Crystal record: SnGe2SSe2 (Imm2)

The starting structure is that of GeSe (Fm-3m), with 1/3 of the Ge replaced by Sn and 1/3 of the Se replaced by S in one ordered arrangement.

VASP relaxed the cell in r2SCAN, with PBE PAW potentials (S, Ge_d, Se, Sn_d), a 500 eV cutoff, Gaussian smearing of 0.1 eV. That geometry also served for the hybrid HSE06 (VASP). A copy was also relaxed with PBEsol (GPAW).

Computing times, on virtual CPUs of a shared AMD EPYC server
Method | k-points | One run
r2SCAN (VASP) | 9×9×9 | not given
r2SCAN (GPAW) | 9×9×9 | 8.1 min on 8 CPUs
PBEsol (GPAW) | 9×9×9 | 3.1 min on 6 CPUs
r2SCAN+rVV10 (VASP) | 9×9×9 | not given
revPBE0 (VASP) | 4×4×4 | not given
HSE06 (VASP) | 8×8×8 | not given
One run is the wall time to compute the 6-atom cell from scratch, at fixed geometry with those k-points, plus any analysis of its bands, orbitals and charges, which differs between methods. HSE06 (VASP) takes its exact exchange from every second k-point along each axis. Semilocal runs correct the energies, forces and stresses of revPBE0 (VASP) for a coarse k-mesh, and a single run's time leaves them out.

A machine-learned potential finds that this structure, once disturbed, distorts and gains at least 22 meV per atom. The formation energy's elemental references include the S8 molecule.

data_SnGe2SSe2
_symmetry_space_group_name_H-M 'Imm2'
_symmetry_Int_Tables_number 44
_cell_length_a 3.897
_cell_length_b 5.749
_cell_length_c 12.956
_cell_angle_alpha 90
_cell_angle_beta 90
_cell_angle_gamma 90
loop_
_atom_site_label
_atom_site_fract_x
_atom_site_fract_y
_atom_site_fract_z
S1 0.5 0 0.4956
Ge1 0 0 0.0153
Ge2 0 0 0.6759
Se1 0.5 0 0.1467
Se2 0 0.5 0.3103
Sn1 0 0 0.3562

At 0 K, the machine-learned potential MACE-MPA-0 finds it unstable, with imaginary vibration at the zone centre (down to 99i cm⁻¹).

Property | r2SCAN | HSE06 | PBEsol
Band gap (eV) | 0.00 | 0.18 | 0.00
Formation energy (eV/atom) | −0.226 | n/a | −0.304
Volume per atom (Å³) | 24.19 | n/a | 22.50

It has no band gap in r2SCAN. revPBE0 typically makes a semiconductor's gap 0.6 eV too wide. The hybrid revPBE0 in the program VASP disagrees on the band gap, giving 0.76 eV.